Relaxed structures: In2Ga2AlN5

The amount of Ge in In2Ga2AlN5 was varied, by putting it in place of one Al atom in cells of 70 and 40 atoms. In each cell the atoms and the lattice relaxed.

Ge substituting for Al in In2Ga2AlN5 (Cm), 14.3% Ge, relaxed in r2SCAN:
70
Lattice="-5.4655 -8.2321 -0.002 6.958 0.0004 7.1082 -3.9674 6.5824 7.0999" pbc="T T T"
In 0.029 -0.001 0.043
N -3.318 -4.948 0.607
Al -2.948 -3.295 1.53
Al -2.94 -6.571 1.55
N -1.077 -3.293 1.891
N -1.076 0.001 1.89
Ga -0.525 -4.936 2.842
Ga -0.548 -1.645 2.827
Ga -0.525 1.649 2.835
N -4.023 -6.585 3.123
N -4.022 -3.293 3.12
N 1.46 -1.647 3.126
Ga -3.518 -4.932 4.133
Ga -3.515 -1.646 4.127
Ga -3.517 1.642 4.128
Ga 1.956 0.031 4.155
N -7.069 -3.295 4.444
N -1.6 -4.938 4.457
N -1.592 -1.646 4.454
N 3.868 0.003 4.462
N -1.601 1.645 4.453
In -1.025 -6.579 5.685
In -1.024 -3.292 5.679
In -6.478 -1.654 5.652
In 4.434 -1.647 5.684
In -1.026 0.002 5.678
In -1.018 3.295 5.654
N 1.107 -6.583 5.878
N -4.364 -4.945 5.875
N 1.103 -3.29 5.878
N -4.358 -1.645 5.873
N 1.102 -0.005 5.876
N -4.353 1.644 5.872
In -3.905 -3.295 7.135
In -3.94 3.292 7.143
In 1.545 -4.938 7.162
In 1.548 -1.647 7.161
In -3.916 0 7.155
In 1.547 1.642 7.158
N -1.827 -3.292 7.709
N -7.286 -1.672 7.714
N 3.642 -1.649 7.713
N -1.823 0.008 7.708
N 3.639 1.645 7.711
N -1.822 3.313 7.717
Al -1.452 -4.941 8.632
Al -1.45 -1.646 8.631
Al 4.011 0 8.635
Ge -1.447 4.936 8.644
Al -1.443 1.629 8.651
N 0.413 -4.94 8.996
N 0.414 -1.648 8.994
N -5.047 -0.001 8.995
N 0.417 1.643 8.997
N 0.408 4.936 8.998
Ga 0.97 -3.294 9.935
Ga 0.974 -0.008 9.942
Ga -4.487 -1.622 9.956
Ga 0.979 3.262 9.958
N -2.532 -1.651 10.22
N 2.938 -0.002 10.226
N -2.526 1.643 10.226
N 2.932 3.293 10.223
Ga -2.028 -3.296 11.231
Ga -2.022 -0.008 11.238
Ga -2.011 3.259 11.256
N -0.106 -0.003 11.56
N -0.1 3.286 11.563
In 0.474 1.636 12.788
N 2.598 4.938 12.974

Ge substituting for Al in In2Ga2AlN5 (Cm), 14.3% Ge, relaxed in PBEsol:
70
Lattice="-5.4632 -8.2329 0.0002 6.9521 0.0005 7.0922 -3.9677 6.5824 7.0877" pbc="T T T"
In 0.028 0 0.042
N -3.32 -4.949 0.602
Al -2.941 -6.572 1.545
Al -2.949 -3.296 1.525
N -1.073 -3.294 1.887
N -1.072 0.001 1.886
Ga -0.524 -4.936 2.837
Ga -0.545 -1.646 2.821
Ga -0.524 1.649 2.83
N -4.024 -6.586 3.122
N -4.022 -3.294 3.119
N 1.457 -1.647 3.123
Ga -3.517 -4.933 4.128
Ga -3.514 -1.647 4.122
Ga 1.954 0.031 4.148
Ga -3.517 1.642 4.122
N -7.066 -3.296 4.44
N -1.591 -1.646 4.449
N -1.6 1.645 4.448
N -1.6 -4.939 4.452
N 3.865 0.002 4.455
In -6.477 -1.655 5.645
In -1.02 3.295 5.644
In -1.026 -6.58 5.676
In -1.026 -3.293 5.669
In 4.43 -1.647 5.673
In -1.028 0.002 5.668
N 1.102 -6.583 5.87
N -4.367 -4.946 5.869
N 1.097 -3.29 5.869
N -4.36 -1.646 5.866
N 1.096 -0.006 5.867
N -4.356 1.643 5.865
In 1.541 -4.938 7.147
In -3.907 -3.295 7.122
In 1.544 -1.647 7.146
In -3.918 -0.001 7.142
In 1.543 1.642 7.143
In -3.941 3.292 7.13
N -1.832 -3.293 7.691
N -7.288 -1.672 7.697
N 3.635 -1.649 7.692
N -1.828 0.007 7.689
N 3.633 1.645 7.691
N -1.826 3.312 7.697
Al -1.456 -4.942 8.613
Al -1.454 -1.646 8.612
Al 4.004 0 8.615
Al -1.447 1.629 8.632
Ge -1.449 4.936 8.625
N 0.413 -4.941 8.978
N 0.414 -1.648 8.977
N -5.044 -0.002 8.978
N 0.417 1.642 8.979
N 0.409 4.936 8.98
Ga 0.969 -3.294 9.915
Ga -4.486 -1.623 9.938
Ga 0.972 -0.009 9.922
Ga 0.977 3.262 9.938
N -2.535 -1.652 10.204
N 2.932 -0.002 10.209
N -2.529 1.642 10.211
N 2.927 3.293 10.205
Ga -2.03 -3.296 11.212
Ga -2.025 -0.009 11.219
Ga -2.014 3.259 11.237
N -0.109 -0.004 11.54
N -0.103 3.286 11.544
In 0.47 1.636 12.764
N 2.59 4.938 12.951

Ge substituting for Al in In2Ga2AlN5 (Cm), 14.3% Ge, relaxed in HSE06:
70
Lattice="-5.4589 -8.2267 -0.0022 6.9507 -0.0001 7.0876 -3.968 6.5818 7.0836" pbc="T T T"
In 0.029 0 0.042
N -3.318 -4.946 0.596
Al -2.938 -6.567 1.542
Al -2.947 -3.293 1.523
N -1.074 -3.291 1.879
N -1.074 0.001 1.879
Ga -0.528 -4.933 2.833
Ga -0.551 -1.644 2.819
Ga -0.529 1.648 2.828
N -4.02 -6.581 3.115
N -4.02 -3.29 3.113
N 1.461 -1.646 3.113
Ga -3.512 -4.929 4.125
Ga -3.511 -1.644 4.12
Ga 1.955 0.031 4.147
Ga -3.514 1.643 4.121
N -7.06 -3.29 4.443
N -1.595 -4.935 4.453
N -1.588 -1.644 4.451
N 3.867 0.002 4.457
N -1.597 1.645 4.452
In -6.47 -1.65 5.637
In -1.015 3.294 5.639
In -1.019 -6.575 5.669
In -1.019 -3.29 5.663
In 4.433 -1.646 5.667
In -1.022 0.002 5.663
N 1.105 -6.579 5.869
N -4.363 -4.94 5.868
N 1.1 -3.288 5.868
N -4.358 -1.643 5.866
N 1.098 -0.005 5.867
N -4.354 1.646 5.866
In 1.543 -4.934 7.141
In -3.902 -3.291 7.116
In 1.546 -1.645 7.141
In -3.914 0.002 7.135
In 1.545 1.641 7.138
In -3.94 3.293 7.125
N -1.831 -3.288 7.68
N -7.286 -1.673 7.687
N 3.633 -1.648 7.682
N -1.828 0.011 7.679
N 3.63 1.645 7.682
N -1.828 3.319 7.689
Al -1.453 -4.937 8.607
Al -1.452 -1.642 8.606
Al 4.004 0 8.61
Al -1.446 1.631 8.626
Ge -1.45 4.936 8.619
N 0.413 -4.936 8.966
N 0.413 -1.644 8.965
N -5.044 0.001 8.965
N 0.414 1.645 8.967
N 0.401 4.936 8.968
Ga 0.964 -3.29 9.907
Ga -4.488 -1.618 9.929
Ga 0.967 -0.006 9.914
Ga 0.972 3.263 9.931
N -2.533 -1.647 10.195
N 2.932 0 10.2
N -2.528 1.645 10.201
N 2.926 3.293 10.197
Ga -2.026 -3.291 11.204
Ga -2.022 -0.005 11.212
Ga -2.012 3.261 11.23
N -0.105 -0.001 11.539
N -0.1 3.287 11.541
In 0.474 1.638 12.754
N 2.589 4.938 12.948

Ge substituting for Al in In2Ga2AlN5 (Cm), 25% Ge, relaxed in r2SCAN:
40
Lattice="5.4695 4.9443 0.0054 3.9674 0.0039 -7.12 -5.4617 8.2318 -0.0083" pbc="T T T"
In 4.034 3.297 -7.084
In 4 6.595 -7.081
In -1.443 8.234 -7.072
In 4.001 9.886 -7.082
N 6.114 3.307 -6.507
N 0.652 4.921 -6.508
N 6.117 6.615 -6.499
N 0.654 8.23 -6.515
Ge 1.025 3.297 -5.579
Al 6.496 4.932 -5.564
Al 1.027 6.604 -5.574
Al 1.023 9.884 -5.593
N 2.881 3.297 -5.22
N 8.356 4.947 -5.215
N 2.895 6.589 -5.227
N 2.894 9.887 -5.23
Ga 3.451 1.623 -4.258
Ga 3.454 4.967 -4.26
Ga 3.429 8.244 -4.295
Ga 3.45 11.53 -4.278
N 5.412 4.943 -3.988
N -0.05 6.588 -3.996
N 5.433 8.239 -3.988
N -0.053 9.886 -4.001
Ga 0.465 4.972 -2.965
Ga 5.935 6.564 -2.954
Ga 0.454 8.241 -2.984
Ga 0.457 11.523 -2.978
N 2.376 4.943 -2.651
N 2.379 8.235 -2.667
N 2.375 11.531 -2.658
N 2.375 1.649 -2.649
In 2.954 9.881 -1.45
In 2.954 3.296 -1.423
In 2.958 6.597 -1.441
In -2.518 8.228 -1.431
N -0.39 1.647 -1.233
N -0.389 4.938 -1.237
N -0.383 8.235 -1.243
N -0.378 11.532 -1.236

Ge substituting for Al in In2Ga2AlN5 (Cm), 25% Ge, relaxed in PBEsol:
40
Lattice="5.467 4.9449 0.0036 3.9675 0.0043 -7.1071 -5.4584 8.2321 -0.0068" pbc="T T T"
In 4.033 3.297 -7.072
In 4 6.596 -7.07
In -1.441 8.235 -7.059
In 4.001 9.887 -7.07
N 6.111 3.308 -6.501
N 0.651 4.922 -6.501
N 6.114 6.615 -6.494
N 0.654 8.231 -6.508
Ge 1.026 3.297 -5.571
Al 6.494 4.934 -5.559
Al 1.028 6.604 -5.567
Al 1.024 9.885 -5.586
N 2.886 3.298 -5.211
N 8.357 4.948 -5.208
N 2.898 6.59 -5.219
N 2.898 9.889 -5.222
Ga 3.453 1.624 -4.251
Ga 3.456 4.968 -4.253
Ga 3.432 8.245 -4.288
Ga 3.453 11.532 -4.271
N 5.41 4.943 -3.978
N -0.05 6.589 -3.985
N 5.431 8.24 -3.977
N -0.051 9.887 -3.99
Ga 0.466 4.972 -2.958
Ga 0.456 8.241 -2.978
Ga 0.459 11.524 -2.971
Ga 5.933 6.565 -2.949
N 2.38 8.236 -2.66
N 2.377 11.532 -2.651
N 2.376 1.649 -2.641
N 2.377 4.943 -2.643
In 2.953 3.296 -1.42
In 2.957 6.597 -1.439
In -2.516 8.228 -1.427
In 2.953 9.882 -1.447
N -0.393 1.647 -1.227
N -0.39 4.938 -1.231
N -0.384 8.235 -1.238
N -0.379 11.533 -1.23

Ge substituting for Al in In2Ga2AlN5 (Cm), 25% Ge, relaxed in HSE06:
40
Lattice="5.4623 4.9384 0.0045 3.9692 -0.0027 -7.1017 -5.4649 8.2336 -0.001" pbc="T T T"
In 4.031 3.29 -7.065
In 3.998 6.585 -7.061
In 3.995 9.875 -7.059
In -1.446 8.229 -7.047
N 6.107 3.297 -6.499
N 0.647 4.912 -6.494
N 6.108 6.61 -6.488
N 0.645 8.224 -6.502
Ge 1.024 3.292 -5.565
Al 6.49 4.923 -5.554
Al 1.023 6.599 -5.559
Al 1.017 9.877 -5.575
N 2.877 3.292 -5.21
N 8.351 4.936 -5.207
N 2.892 6.583 -5.216
N 2.889 9.879 -5.217
Ga 3.421 8.236 -4.281
Ga 3.438 11.522 -4.262
Ga 3.448 1.619 -4.247
Ga 3.449 4.961 -4.249
N 5.407 4.935 -3.976
N -0.054 6.585 -3.98
N 5.428 8.231 -3.978
N -0.058 9.881 -3.983
Ga 0.465 4.969 -2.953
Ga 0.451 8.236 -2.969
Ga 0.451 11.518 -2.961
Ga 5.93 6.557 -2.943
N 2.378 1.645 -2.633
N 2.377 4.939 -2.635
N 2.376 8.23 -2.649
N 2.37 11.523 -2.637
In 2.953 3.293 -1.419
In 2.956 6.592 -1.436
In -2.519 8.226 -1.421
In 2.95 9.874 -1.443
N -0.392 1.646 -1.222
N -0.393 4.936 -1.225
N -0.391 8.232 -1.227
N -0.389 11.528 -1.218
